Relaxed structures from a DFT study of interstitial Al in CdS (P63mc)

They can include metastable forms and reference structures, such as a clean host or a free molecule. Learned potentials proposed many of the starting structures, and made any amorphous part.

A periodic cell (AlCd24S24, charge +3), relaxed in r2SCAN+rVV10:
49
Lattice="8.2872 0 -6.7361 -4.1436 7.1769 -6.7361 4.1436 7.1769 6.7361" pbc="T T T"
Cd 4.181 4.927 -10.045
S 2.106 8.307 -7.664
S 4.153 4.774 -7.546
S 6.22 8.367 -7.379
Cd 7.992 2.608 -6.892
Cd 2.056 5.932 -6.809
Cd 4.087 9.594 -6.827
Cd 6.198 13.143 -6.736
Cd 6.077 5.987 -6.516
Cd 8.229 9.669 -6.526
Al -2.187 8.444 -4.937
S 8.386 2.365 -4.322
S 2.055 5.976 -4.264
S -2.04 6.254 -4.251
S -0.208 9.396 -4.257
S 4.223 9.598 -4.286
S 4.154 2.381 -4.192
S 6.239 13.142 -4.225
S 8.33 9.688 -4.056
S 6.237 5.938 -4.047
Cd 0.071 4.629 -3.558
Cd 6.253 1.159 -3.462
Cd 2.278 8.355 -3.499
Cd 4.113 4.772 -3.359
Cd 6.267 8.385 -3.359
Cd 4.174 11.964 -3.402
Cd 8.352 4.764 -3.339
Cd 10.292 8.298 -3.339
Cd -0.551 7.514 -2.375
S -0.127 4.975 -1.014
S 1.837 8.339 -0.978
S -0.062 11.928 -0.885
S 4.134 11.897 -0.864
S 4.084 4.788 -0.83
S 8.28 4.788 -0.84
S 6.116 8.336 -0.814
S 10.253 8.345 -0.831
S 1.963 1.256 -0.493
Cd 4.27 2.403 -0.212
Cd 2.045 13.035 -0.23
Cd 3.995 9.485 -0.129
Cd 6.196 5.935 -0.031
Cd 2.021 5.96 -0.033
Cd 8.181 9.558 -0.028
S 4.047 9.468 2.442
S 6.16 5.853 2.542
S 2.055 5.963 2.469
Cd 6.199 8.299 2.935
Cd 4.041 4.707 3.328

A periodic cell (AlCd24S24, charge +1), relaxed in r2SCAN+rVV10:
49
Lattice="8.2872 0 -6.7361 -4.1436 7.1769 -6.7361 4.1436 7.1769 6.7361" pbc="T T T"
Al 4.165 7.199 -11.901
S 4.123 4.814 -7.496
S 6.212 8.343 -7.502
S 2.129 8.377 -7.492
Cd 2.039 5.983 -6.695
Cd 6.229 5.953 -6.701
Cd 4.182 9.601 -6.691
S 4.163 2.47 -4.258
S 0.097 9.579 -4.252
S 8.324 2.302 -4.186
S 2.058 6.022 -4.173
S 6.247 5.969 -4.178
S -2.131 6.055 -4.177
S 8.293 9.541 -4.248
S 4.214 9.634 -4.171
S 6.351 13.242 -4.184
Cd 4.137 4.837 -3.366
Cd 2.157 8.412 -3.358
Cd 6.24 8.359 -3.358
Cd 0.008 4.814 -3.337
Cd 8.309 4.784 -3.347
Cd 4.199 12.014 -3.339
Cd 6.089 1.318 -3.22
Cd -1.874 8.485 -3.232
Cd 8.332 11.794 -3.227
S 2.19 1.258 -0.955
S 10.285 8.416 -0.945
S 0 11.839 -0.95
S -0.002 4.776 -0.81
S 4.173 4.813 -0.842
S 8.304 4.788 -0.819
S 2.106 8.339 -0.836
S 6.191 8.386 -0.835
S 4.129 11.983 -0.814
Cd 0.022 2.349 -0.187
Cd 10.405 5.992 -0.175
Cd 2.021 13.189 -0.177
Cd 4.198 2.435 -0.037
Cd 2.086 5.961 -0.01
Cd 6.231 6 -0.013
Cd 0.035 9.509 -0.036
Cd 4.137 9.586 -0.008
Cd 8.26 9.572 -0.046
S 2.091 5.937 2.518
S 6.295 6.018 2.514
S 4.141 9.623 2.523
Cd 4.216 4.799 3.275
Cd 2.092 8.35 3.274
Cd 6.241 8.429 3.263

A periodic cell (AlCd24S24, charge +2, atomic moments summing to 0.6 μB), relaxed in r2SCAN+rVV10:
49
Lattice="8.2872 0 -6.7361 -4.1436 7.1769 -6.7361 4.1436 7.1769 6.7361" pbc="T T T"
Cd 2.141 8.307 -10.21
Cd 4.156 4.903 -10.084
S 2.089 8.33 -7.686
S 4.175 4.773 -7.581
S 6.148 8.387 -7.405
Cd 8.007 2.517 -6.868
Cd 2.08 5.953 -6.845
Cd 4.048 9.6 -6.758
Cd 6.182 13.1 -6.766
Cd 6.11 6 -6.563
Cd 8.209 9.606 -6.565
Al -2.156 8.413 -4.955
S -0.211 9.462 -4.367
S 8.424 2.326 -4.292
S 2.148 5.943 -4.325
S -2.104 6.206 -4.339
S 4.182 2.358 -4.187
S 4.121 9.551 -4.224
S 6.201 13.116 -4.249
S 6.276 5.949 -4.082
S 8.293 9.663 -4.082
Cd 0.087 4.786 -3.482
Cd 8.371 4.747 -3.356
Cd 4.172 4.763 -3.392
Cd 2.145 8.3 -3.423
Cd 6.219 8.385 -3.357
Cd 10.312 8.352 -3.361
Cd 4.139 11.935 -3.404
Cd -0.529 7.51 -2.36
S 4.079 4.841 -0.868
S -0.111 4.868 -0.916
S 1.963 8.41 -0.858
S -0.092 11.877 -0.928
S 4.156 11.916 -0.875
S 8.237 4.776 -0.849
S 10.24 8.305 -0.844
S 6.146 8.363 -0.808
S 1.976 1.204 -0.527
Cd 4.251 2.451 -0.254
Cd 2.016 12.968 -0.224
Cd 1.999 5.993 -0.047
Cd 6.181 5.969 -0.019
Cd 4.069 9.538 -0.015
Cd 8.209 9.569 -0.019
S 2.047 6.004 2.467
S 6.155 5.899 2.552
S 4.096 9.575 2.555
Cd 6.204 8.336 3.058
Cd 4.029 4.72 3.286

A periodic cell (AlCd24S24, charge +3), relaxed in r2SCAN+rVV10:
49
Lattice="8.2872 0 -6.7361 -4.1436 7.1769 -6.7361 4.1436 7.1769 6.7361" pbc="T T T"
Cd 2.159 8.301 -10.087
S 3.983 4.584 -7.706
S 2.138 8.325 -7.559
S 6.334 8.279 -7.513
Cd 1.97 5.909 -6.809
Cd 5.775 5.895 -6.775
Cd -2.003 6.014 -6.717
Cd 0.076 9.486 -6.679
Cd 4.198 9.525 -6.73
Cd 8.21 7.124 -5.626
S 2.159 5.974 -4.261
S 8.354 9.42 -4.312
S 8.377 2.295 -4.217
S 4.276 2.368 -4.202
S -1.983 5.894 -4.173
S 6.312 5.963 -4.231
S 4.149 9.554 -4.201
S 6.245 13.105 -4.235
S 0.055 9.53 -4.14
Cd 0.151 11.935 -3.456
Cd 8.326 11.942 -3.492
Cd 2.198 1.194 -3.364
Cd 8.395 4.616 -3.362
Cd 4.125 4.713 -3.392
Cd -2.001 8.281 -3.368
Cd 4.17 11.948 -3.38
Cd 0.128 4.822 -3.307
Cd 2.131 8.316 -3.349
Cd 6.159 8.421 -3.283
S 8.356 4.735 -0.875
S 10.472 8.405 -0.865
S 4.076 11.839 -0.855
S 0.031 12.103 -0.94
S 2.15 1.206 -0.837
S 4.115 4.789 -0.807
S 6.236 8.319 -0.808
S 0.263 4.967 -0.687
S 2.114 8.071 -0.727
Cd 0.064 9.8 -0.167
Al 2.291 5.859 -0.101
Cd 0.116 2.425 -0.004
Cd 6.3 5.935 -0.028
Cd 10.359 6.025 -0.009
Cd 8.348 9.429 0.021
Cd 4.182 9.499 0.067
S 2.128 5.98 2.221
S 6.285 6.005 2.482
S 4.276 9.612 2.585
Cd 2.256 8.405 3.376

A periodic cell (AlCd24S24, charge +2, atomic moments summing to 0.5 μB), relaxed in r2SCAN+rVV10:
49
Lattice="8.2872 0 -6.7361 -4.1436 7.1769 -6.7361 4.1436 7.1769 6.7361" pbc="T T T"
Al 4.176 7.201 -11.776
S 4.147 4.778 -7.502
S 2.082 8.383 -7.501
S 6.237 8.378 -7.506
Cd 2.088 5.992 -6.719
Cd 6.207 5.987 -6.721
Cd 4.163 9.561 -6.718
S 8.32 2.221 -4.243
S 4.112 2.463 -4.231
S 6.225 5.944 -4.205
S -2.211 6.099 -4.239
S 2.051 6.05 -4.203
S 8.314 9.505 -4.229
S 0.114 9.623 -4.231
S 4.243 9.611 -4.204
S 6.42 13.277 -4.248
Cd 2.06 1.255 -3.404
Cd 0.061 4.795 -3.376
Cd 4.111 4.842 -3.366
Cd 8.303 4.84 -3.374
Cd 6.252 8.329 -3.36
Cd 2.17 8.431 -3.36
Cd 4.148 11.962 -3.375
Cd 6.049 1.332 -3.218
Cd -1.836 8.512 -3.222
Cd 8.318 11.75 -3.221
S 2.104 1.227 -0.864
S 8.257 4.744 -0.864
S -0.01 4.851 -0.864
S 10.343 8.374 -0.869
S 0.024 11.927 -0.87
S 4.211 11.953 -0.862
S 4.148 4.8 -0.847
S 2.107 8.375 -0.843
S 6.224 8.363 -0.842
Cd -0.004 2.459 -0.199
Cd 10.331 5.935 -0.19
Cd 2.135 13.141 -0.193
Cd 4.146 2.432 -0.016
Cd 2.095 5.996 -0.021
Cd 6.206 5.985 -0.019
Cd 8.279 9.537 -0.015
Cd 0.055 9.555 -0.014
Cd 4.169 9.555 -0.016
S 2.103 5.926 2.515
S 6.302 6.041 2.516
S 4.117 9.617 2.52
Cd 4.232 4.83 3.329
Cd 2.1 8.324 3.327

A periodic cell (AlCd24S24, charge +2, atomic moments summing to 0.6 μB), relaxed in r2SCAN+rVV10:
49
Lattice="8.2872 0 -6.7361 -4.1436 7.1769 -6.7361 4.1436 7.1769 6.7361" pbc="T T T"
Cd 4.192 4.857 -10.114
S 4.171 9.562 -10.004
Cd 1.96 8.319 -9.875
Cd 6.37 8.286 -9.832
S 4.165 4.802 -7.597
S 1.952 8.37 -7.37
S 6.269 8.258 -7.336
Cd 4.137 9.557 -6.759
Cd 6.246 5.841 -6.658
Cd 2.103 5.952 -6.713
Cd 8.295 9.596 -6.703
Cd 6.311 13.231 -6.67
Cd 8.407 2.356 -5.671
S 4.303 2.412 -4.356
S -2.124 6.103 -4.344
S 2.177 5.996 -4.188
S 6.284 5.95 -4.15
S -0.042 9.55 -4.163
S 4.16 9.576 -4.182
S 8.251 9.644 -4.181
S 6.247 13.221 -4.161
Cd -0.017 4.997 -3.651
Cd 4.209 4.74 -3.38
Cd 2.082 8.405 -3.397
Cd 6.21 8.36 -3.386
Cd 4.198 11.96 -3.387
Cd 8.32 4.922 -3.125
Al -0.005 2.372 -1.621
S 1.956 1.289 -1.068
S 10.522 8.409 -1.061
S -0.04 4.596 -1.047
S 4.158 4.738 -0.862
S -0.026 11.954 -0.862
S 2.037 8.319 -0.818
S 6.264 8.356 -0.803
S 4.132 11.991 -0.809
S 8.355 4.871 -0.623
Cd 4.139 9.552 -0.304
Cd 2.048 5.874 -0.164
Cd 8.386 9.583 -0.16
Cd 2.012 13.206 -0.149
Cd 6.184 5.95 0.02
Cd 4.023 2.411 0.065
S 2.032 5.84 2.378
S 6.207 5.899 2.546
S 4.153 9.561 2.81
Cd 1.907 8.209 3.076
Cd 6.444 8.305 3.055
Cd 4.104 4.775 3.355

A periodic cell (AlCd24S24, charge +1), relaxed in r2SCAN+rVV10:
49
Lattice="8.2872 0 -6.7361 -4.1436 7.1769 -6.7361 4.1436 7.1769 6.7361" pbc="T T T"
Cd 4.201 4.92 -10.093
S 6.23 8.347 -7.651
S 4.181 4.745 -7.57
S 2.077 8.385 -7.592
Cd 6.223 5.902 -6.786
Cd 2.079 5.967 -6.816
Cd 4.181 9.545 -6.793
Cd 6.235 13.118 -6.764
Cd 4.215 2.35 -6.733
Cd 0.005 9.543 -6.708
Cd 8.241 7.189 -5.295
S 8.348 2.373 -4.282
S 2.097 5.919 -4.288
S 4.214 9.558 -4.254
S 4.184 2.383 -4.202
S -1.974 5.971 -4.211
S 0.143 9.477 -4.187
S 8.352 9.694 -4.168
S 6.267 13.198 -4.238
S 6.122 5.888 -4.082
Cd 6.272 1.226 -3.388
Cd 0.068 4.729 -3.414
Cd 8.345 4.716 -3.396
Cd 2.222 8.262 -3.407
Cd -2.003 8.379 -3.439
Cd 0.224 11.857 -3.394
Cd 4.249 11.938 -3.399
Cd 4.036 4.712 -3.265
Cd 6.232 8.402 -3.325
S 2.15 1.118 -0.865
S 0.241 4.767 -0.853
S 8.29 4.776 -0.88
S 10.415 8.335 -0.882
S 0.054 11.949 -0.867
S 4.179 11.862 -0.868
S 2.182 8.114 -0.838
S 6.293 8.325 -0.824
S 3.898 4.856 -0.692
Cd 0.088 2.32 -0.076
Cd 6.179 5.926 -0.054
Cd 0.059 9.584 -0.113
Al 2.026 5.963 0.046
Cd 4.208 9.483 -0.021
Cd 2.147 13.094 -0.002
S 2.304 5.847 2.39
S 6.343 5.949 2.469
S 4.214 9.511 2.507
Cd 6.288 8.311 3.339
Cd 2.155 8.355 3.338

A periodic cell (AlCd24S24, charge +2, atomic moments summing to 0.6 μB), relaxed in r2SCAN+rVV10:
49
Lattice="8.2872 0 -6.7361 -4.1436 7.1769 -6.7361 4.1436 7.1769 6.7361" pbc="T T T"
Cd 4.186 4.868 -10.14
Cd 2.138 8.352 -10.107
S 4.127 4.69 -7.618
S 6.267 8.319 -7.588
S 2.101 8.362 -7.579
Cd 2.06 5.949 -6.802
Cd 6.142 5.853 -6.843
Cd 4.186 9.526 -6.757
Cd 6.226 13.143 -6.754
Cd -1.993 5.947 -6.731
Cd 0.033 9.511 -6.698
Cd 8.216 7.206 -5.366
S 8.358 2.326 -4.259
S 2.131 5.952 -4.266
S 4.226 2.379 -4.201
S -1.977 5.935 -4.194
S 6.216 5.929 -4.161
S 0.089 9.516 -4.168
S 4.175 9.56 -4.223
S 8.349 9.593 -4.226
S 6.247 13.152 -4.234
Cd 2.174 1.156 -3.384
Cd 8.333 4.644 -3.365
Cd 0.101 4.763 -3.385
Cd -2.005 8.333 -3.402
Cd 2.164 8.3 -3.383
Cd 0.151 11.912 -3.434
Cd 4.202 11.945 -3.379
Cd 4.091 4.719 -3.332
Cd 6.185 8.425 -3.29
S 2.152 1.144 -0.856
S 8.314 4.751 -0.868
S 10.433 8.355 -0.871
S 4.157 11.856 -0.852
S 0.045 12.017 -0.907
S 0.257 4.829 -0.792
S 3.996 4.821 -0.752
S 2.143 8.099 -0.786
S 6.273 8.32 -0.808
Cd 0.057 9.672 -0.167
Cd 0.102 2.342 -0.049
Al 2.151 5.911 -0.043
Cd 6.234 5.929 -0.035
Cd 4.196 9.488 0.009
Cd 8.354 9.495 0.013
S 2.177 5.922 2.294
S 6.302 5.969 2.481
S 4.249 9.549 2.533
Cd 2.206 8.405 3.367

A periodic cell (AlCd48S48, charge +3), relaxed in r2SCAN+rVV10:
97
Lattice="0 0 13.4722 12.4308 7.1769 0 0 14.3539 0" pbc="T T T"
Cd 12.273 14.387 1.215
S 2.019 5.995 2.256
S 0.017 2.331 2.495
S 4.113 2.381 2.507
S 6.176 5.979 2.516
S -0.001 9.482 2.493
S 4.196 9.57 2.489
S 8.313 9.554 2.521
S 2.078 13.114 2.512
S 6.237 13.176 2.491
S 10.386 13.169 2.524
S 8.279 16.74 2.526
S 10.335 20.292 2.495
Cd 4.186 4.722 3.386
Cd 8.248 4.78 3.368
Cd 10.371 8.323 3.357
Cd 2.191 8.444 3.422
Cd 6.242 8.364 3.383
Cd 12.408 11.797 3.436
Cd 8.197 11.902 3.41
Cd 4.185 11.963 3.351
Cd 2.079 15.497 3.39
Cd 6.196 15.56 3.369
Cd 12.418 19.205 3.387
Cd 10.244 15.612 3.56
S 2.062 1.205 5.911
S 0.006 4.788 5.912
S 4.111 4.783 5.883
S 2.073 8.341 5.905
S 6.201 8.358 5.903
S 10.39 8.371 5.88
S 4.148 11.931 5.876
S 8.303 11.969 5.913
S 6.224 15.556 5.896
S 8.275 19.115 5.894
S 12.421 19.086 5.895
S 10.372 15.53 6.03
Cd 6.209 5.962 6.713
Cd 10.345 5.977 6.687
Cd 8.297 9.541 6.667
Cd 2.076 13.146 6.669
Cd 6.195 13.161 6.709
Cd 4.149 16.734 6.733
Cd 0 2.392 6.777
Cd 2.071 5.966 6.767
Cd 0.036 9.55 6.809
Cd 4.144 9.56 6.755
Cd 10.367 13.12 6.808
Cd 8.266 16.75 6.79
S 10.332 5.996 9.226
S 8.294 9.536 9.203
S 2.079 13.166 9.205
S 6.186 13.164 9.242
S 0.001 2.428 9.314
S 2.064 5.968 9.29
S 6.212 5.953 9.255
S 4.127 9.55 9.296
S 8.32 16.726 9.325
S 4.169 16.754 9.273
S 0.037 9.554 9.355
S 10.368 13.12 9.354
Cd 4.149 4.783 10.046
Cd 6.232 8.358 10.018
Cd 8.231 11.915 9.973
Cd 2.087 15.543 10.026
Cd 12.42 19.188 9.976
Cd 2.1 8.333 10.125
Cd 10.355 8.372 10.072
Cd 4.122 11.965 10.066
Cd 6.228 15.538 10.095
Cd 10.383 15.525 10.095
Cd 8.294 19.137 10.082
Cd 0.023 4.791 10.156
S 8.1 11.844 12.532
S 12.415 19.291 12.537
S 2.079 1.243 12.575
S 6.19 8.313 12.567
S 10.379 8.458 12.613
S 4.056 11.9 12.607
S 6.236 15.565 12.638
S 8.272 19.119 12.625
S 4.003 4.848 12.665
S 10.462 15.476 12.715
S 0.177 4.98 12.792
S 2.043 8.113 12.759
Cd 0.039 9.834 13.344
Cd 0.041 2.427 13.445
Al 2.193 5.904 13.417
Cd 10.3 6.06 13.433
Cd 4.171 9.519 13.436
Cd 10.013 13.028 13.391
Cd 6.093 13.159 13.429
Cd 6.22 5.967 13.467
Cd 8.234 9.481 13.469
Cd 2.078 13.233 13.457
Cd 4.146 16.721 13.452
Cd 8.332 16.733 13.467

A periodic cell (AlCd48S48, charge +1), relaxed in r2SCAN+rVV10:
97
Lattice="0 0 13.4722 12.4308 7.1769 0 0 14.3539 0" pbc="T T T"
Cd 0.053 2.387 0.014
Cd 6.115 5.994 0.027
Cd 4.18 9.542 0.002
Cd 8.286 9.564 0.027
Cd 2.061 13.165 0.029
Cd 8.268 16.738 0
Al 1.969 6.049 0.052
Cd 12.289 14.432 1.447
S 2.214 5.892 2.39
S 0.012 2.384 2.541
S 6.247 5.962 2.544
S 10.358 6.01 2.53
S 4.14 9.568 2.533
S 6.176 13.143 2.511
S 4.17 16.72 2.517
S 8.264 16.744 2.542
S 8.249 9.551 2.555
S 10.208 13.103 2.599
S 2.061 13.204 2.555
S 12.385 16.889 2.615
Cd 2.108 1.235 3.407
Cd 4.25 4.706 3.418
Cd 6.189 8.334 3.396
Cd 2.075 8.409 3.352
Cd 10.338 8.395 3.368
Cd 12.396 11.929 3.353
Cd 4.105 11.972 3.363
Cd 6.214 15.508 3.376
Cd 8.327 19.136 3.379
Cd 8.136 11.894 3.479
Cd 10.268 15.585 3.495
Cd 12.426 19.283 3.484
S 2.086 1.224 5.934
S 4.153 4.77 5.932
S 8.287 4.791 5.916
S 2.052 8.361 5.87
S 6.186 8.354 5.925
S 10.361 8.385 5.903
S 4.121 11.964 5.897
S 12.427 11.972 5.87
S 6.192 15.539 5.913
S 8.242 11.956 5.992
S 10.345 15.538 5.994
S 12.423 19.17 5.998
Cd 2.073 5.971 6.702
Cd 8.27 9.538 6.735
Cd 0.011 9.578 6.746
Cd 4.119 9.575 6.722
Cd 12.428 9.58 6.736
Cd 8.244 16.757 6.745
Cd 6.215 5.967 6.786
Cd 10.33 6.01 6.78
Cd 10.352 13.121 6.761
Cd 2.086 13.189 6.76
Cd 6.159 13.166 6.789
Cd 4.155 16.747 6.81
S 2.062 5.995 9.223
S 4.151 2.443 9.345
S 6.197 5.965 9.328
S 10.337 5.983 9.316
S 8.285 9.521 9.275
S 4.131 9.593 9.263
S 12.428 9.567 9.271
S 10.37 13.108 9.303
S 2.079 13.184 9.292
S 6.195 13.163 9.317
S 12.427 16.738 9.294
S 8.252 16.751 9.276
Cd 8.265 11.905 10.048
Cd 10.321 15.526 10.035
Cd 2.078 1.222 10.1
Cd 0.044 4.773 10.087
Cd 4.099 4.845 10.148
Cd 2.076 8.368 10.064
Cd 6.181 8.379 10.099
Cd 10.374 8.374 10.142
Cd 0.003 11.978 10.064
Cd 4.122 11.97 10.137
Cd 6.209 15.549 10.143
Cd 8.284 19.12 10.154
S 2.143 8.194 12.635
S 6.232 8.363 12.635
S 8.238 11.94 12.607
S 2.084 15.54 12.633
S 10.312 15.56 12.574
S 12.419 19.168 12.619
S 0.188 4.826 12.655
S 8.207 4.796 12.687
S 3.857 4.957 12.74
S 10.385 8.407 12.675
S 4.111 11.934 12.668
S 6.148 15.604 12.674
Cd 0.012 9.627 13.371
Cd 10.291 13.102 13.367
Cd 6.178 13.191 13.448
Cd 4.074 2.483 13.466
Cd 10.311 5.986 13.468

A periodic cell (AlCd48S48, charge +2, atomic moments summing to 0.6 μB), relaxed in r2SCAN+rVV10:
97
Lattice="0 0 13.4722 12.4308 7.1769 0 0 14.3539 0" pbc="T T T"
Cd 4.111 2.374 0.022
Cd 8.271 9.515 0.006
Cd 2.094 13.17 0.007
Cd 12.295 14.426 1.392
S 2.11 5.956 2.298
S 0.012 2.349 2.499
S 6.225 5.992 2.517
S 10.352 5.979 2.516
S 4.189 9.58 2.516
S 8.295 9.561 2.533
S 2.081 13.158 2.534
S 6.213 13.167 2.52
S 4.139 16.738 2.536
S 8.259 16.765 2.522
S 12.423 16.792 2.546
S 10.311 13.145 2.567
Cd 4.225 4.75 3.363
Cd 8.289 4.8 3.385
Cd 2.159 8.45 3.398
Cd 6.242 8.365 3.398
Cd 10.355 8.36 3.375
Cd 12.41 11.842 3.398
Cd 8.19 11.907 3.43
Cd 4.152 11.978 3.381
Cd 2.082 15.536 3.397
Cd 6.21 15.543 3.39
Cd 12.429 19.244 3.422
Cd 10.245 15.63 3.506
S 2.069 1.2 5.918
S 0.008 4.789 5.891
S 4.14 4.78 5.874
S 8.274 4.785 5.909
S 2.067 8.357 5.89
S 6.209 8.355 5.919
S 10.367 8.376 5.898
S 4.143 11.949 5.902
S 8.281 11.957 5.942
S 6.21 15.548 5.913
S 12.424 19.134 5.934
S 10.364 15.547 5.99
Cd 4.142 2.396 6.74
Cd 2.089 5.967 6.708
Cd 10.341 5.987 6.735
Cd 8.286 9.548 6.731
Cd 4.149 9.565 6.738
Cd 12.429 9.563 6.748
Cd 2.08 13.158 6.728
Cd 6.198 13.16 6.747
Cd 6.202 5.966 6.757
Cd 0.021 9.575 6.773
Cd 10.36 13.134 6.762
Cd 8.261 16.759 6.76
S 2.064 5.975 9.237
S 4.14 2.402 9.282
S 6.173 5.947 9.294
S 10.332 5.978 9.27
S 0.025 9.549 9.319
S 8.279 9.542 9.261
S 4.137 9.561 9.276
S 12.425 9.574 9.286
S 10.372 13.129 9.309
S 2.079 13.15 9.258
S 6.199 13.163 9.282
S 8.282 16.738 9.288
Cd 8.26 11.935 10.035
Cd 12.421 19.157 10.028
Cd 0.028 4.777 10.088
Cd 4.096 4.773 10.104
Cd 8.268 4.779 10.093
Cd 2.103 8.339 10.083
Cd 6.212 8.349 10.065
Cd 10.352 8.366 10.087
Cd 4.139 11.956 10.095
Cd 2.071 15.535 10.06
Cd 6.206 15.55 10.102
Cd 10.351 15.542 10.065
S 8.245 4.782 12.638
S 6.213 8.346 12.605
S 10.381 8.412 12.63
S 4.111 11.902 12.637
S 8.207 11.901 12.593
S 2.084 15.539 12.602
S 10.361 15.529 12.635
S 6.183 15.568 12.644
S 12.426 19.218 12.588
S 0.201 4.876 12.7
S 3.957 4.867 12.706
S 2.096 8.135 12.693
Cd 0.007 9.705 13.324
Cd 0.044 2.376 13.443
Al 2.111 5.947 13.432
Cd 10.226 13.059 13.356
Cd 6.189 5.985 13.466
Cd 10.31 6.012 13.456
Cd 4.17 9.522 13.464
Cd 6.157 13.162 13.46
Cd 8.27 16.744 13.456

A periodic cell (AlCd24S24, charge +3), relaxed in HSE06:
49
Lattice="8.2872 0 -6.7361 -4.1436 7.1769 -6.7361 4.1436 7.1769 6.7361" pbc="T T T"
Cd 2.155 8.303 -10.086
S 3.993 4.608 -7.697
S 2.142 8.323 -7.558
S 6.327 8.274 -7.502
Cd 1.973 5.912 -6.796
Cd 5.804 5.882 -6.788
Cd -2.003 6.018 -6.718
Cd 0.082 9.48 -6.679
Cd 4.196 9.528 -6.722
Cd 8.209 7.131 -5.633
S 2.161 5.962 -4.251
S 8.353 9.408 -4.323
S 8.381 2.288 -4.207
S 4.269 2.365 -4.203
S -1.998 5.899 -4.174
S 6.321 5.974 -4.247
S 4.155 9.553 -4.196
S 6.244 13.107 -4.235
S 0.06 9.536 -4.141
Cd 0.147 11.94 -3.458
Cd 8.318 11.936 -3.487
Cd 2.197 1.184 -3.363
Cd 8.371 4.606 -3.357
Cd 4.135 4.71 -3.397
Cd -1.994 8.283 -3.364
Cd 2.133 8.311 -3.369
Cd 4.172 11.945 -3.375
Cd 0.12 4.819 -3.329
Cd 6.161 8.423 -3.283
S 8.352 4.738 -0.871
S 10.456 8.404 -0.864
S 0.036 12.092 -0.94
S 2.156 1.21 -0.834
S 4.101 4.787 -0.813
S 6.241 8.313 -0.812
S 4.08 11.848 -0.849
S 0.282 4.949 -0.694
S 2.116 8.096 -0.74
Cd 0.054 9.8 -0.175
Al 2.291 5.883 -0.091
Cd 0.113 2.4 0.006
Cd 6.296 5.936 -0.027
Cd 10.364 6.021 -0.009
Cd 8.337 9.447 0.02
Cd 4.2 9.506 0.069
S 2.102 5.984 2.233
S 6.289 5.998 2.482
S 4.279 9.605 2.586
Cd 2.255 8.416 3.38

A periodic cell (AlCd24S24, charge +2, net moment 1 μB), relaxed in HSE06:
49
Lattice="8.2872 0 -6.7361 -4.1436 7.1769 -6.7361 4.1436 7.1769 6.7361" pbc="T T T"
Cd 4.187 4.855 -10.143
Cd 2.134 8.35 -10.107
S 4.135 4.699 -7.621
S 6.268 8.321 -7.588
S 2.101 8.361 -7.579
Cd 2.066 5.949 -6.801
Cd 6.138 5.86 -6.845
Cd 4.187 9.521 -6.755
Cd 6.229 13.142 -6.751
Cd -1.991 5.947 -6.73
Cd 0.033 9.507 -6.695
Cd 8.211 7.21 -5.36
S 8.358 2.32 -4.251
S 2.13 5.951 -4.268
S 4.223 2.38 -4.202
S -1.983 5.934 -4.194
S 6.226 5.936 -4.163
S 0.089 9.519 -4.165
S 4.171 9.558 -4.219
S 8.346 9.576 -4.23
S 6.252 13.149 -4.231
Cd 2.174 1.153 -3.384
Cd 8.328 4.635 -3.364
Cd 0.102 4.767 -3.394
Cd -2.003 8.331 -3.401
Cd 2.159 8.294 -3.39
Cd 0.146 11.915 -3.433
Cd 4.201 11.944 -3.379
Cd 4.093 4.724 -3.344
Cd 6.174 8.428 -3.286
S 2.155 1.141 -0.856
S 8.317 4.745 -0.869
S 10.434 8.359 -0.865
S 4.16 11.861 -0.851
S 0.047 12.011 -0.906
S 0.246 4.824 -0.795
S 4.009 4.82 -0.761
S 2.144 8.106 -0.786
S 6.274 8.325 -0.811
Cd 0.049 9.674 -0.17
Al 2.149 5.908 -0.052
Cd 0.108 2.334 -0.042
Cd 6.243 5.935 -0.031
Cd 4.203 9.494 0.013
Cd 8.352 9.504 0.01
S 2.167 5.93 2.289
S 6.3 5.964 2.486
S 4.25 9.552 2.537
Cd 2.209 8.416 3.375

A periodic cell (AlCd24S24, charge +1), relaxed in HSE06:
49
Lattice="8.2872 0 -6.7361 -4.1436 7.1769 -6.7361 4.1436 7.1769 6.7361" pbc="T T T"
Cd 4.205 4.898 -10.101
S 4.179 4.748 -7.58
S 6.235 8.35 -7.647
S 2.078 8.387 -7.595
Cd 6.213 5.903 -6.793
Cd 2.084 5.969 -6.814
Cd 4.184 9.539 -6.791
Cd 6.238 13.118 -6.76
Cd 4.217 2.359 -6.732
Cd 0.002 9.535 -6.704
Cd 8.236 7.192 -5.295
S 8.351 2.363 -4.275
S 2.098 5.922 -4.29
S 4.183 2.386 -4.199
S -1.978 5.967 -4.211
S 0.137 9.484 -4.183
S 4.203 9.555 -4.248
S 8.347 9.668 -4.174
S 6.275 13.191 -4.233
S 6.135 5.9 -4.083
Cd 6.268 1.222 -3.39
Cd 0.07 4.736 -3.418
Cd 8.341 4.704 -3.392
Cd 2.21 8.259 -3.411
Cd -2 8.373 -3.434
Cd 0.209 11.863 -3.397
Cd 4.249 11.937 -3.401
Cd 4.043 4.721 -3.28
Cd 6.217 8.408 -3.314
S 2.147 1.114 -0.867
S 0.227 4.769 -0.855
S 8.292 4.769 -0.876
S 10.421 8.338 -0.873
S 4.185 11.865 -0.87
S 0.058 11.953 -0.872
S 2.178 8.121 -0.837
S 6.292 8.335 -0.818
S 3.927 4.846 -0.707
Cd 0.094 2.321 -0.07
Cd 0.058 9.593 -0.124
Cd 6.191 5.937 -0.046
Al 2.033 5.955 0.033
Cd 4.209 9.487 -0.016
Cd 2.152 13.094 -0.002
S 2.287 5.856 2.386
S 6.337 5.942 2.479
S 4.217 9.518 2.511
Cd 6.288 8.308 3.336
Cd 2.164 8.363 3.347
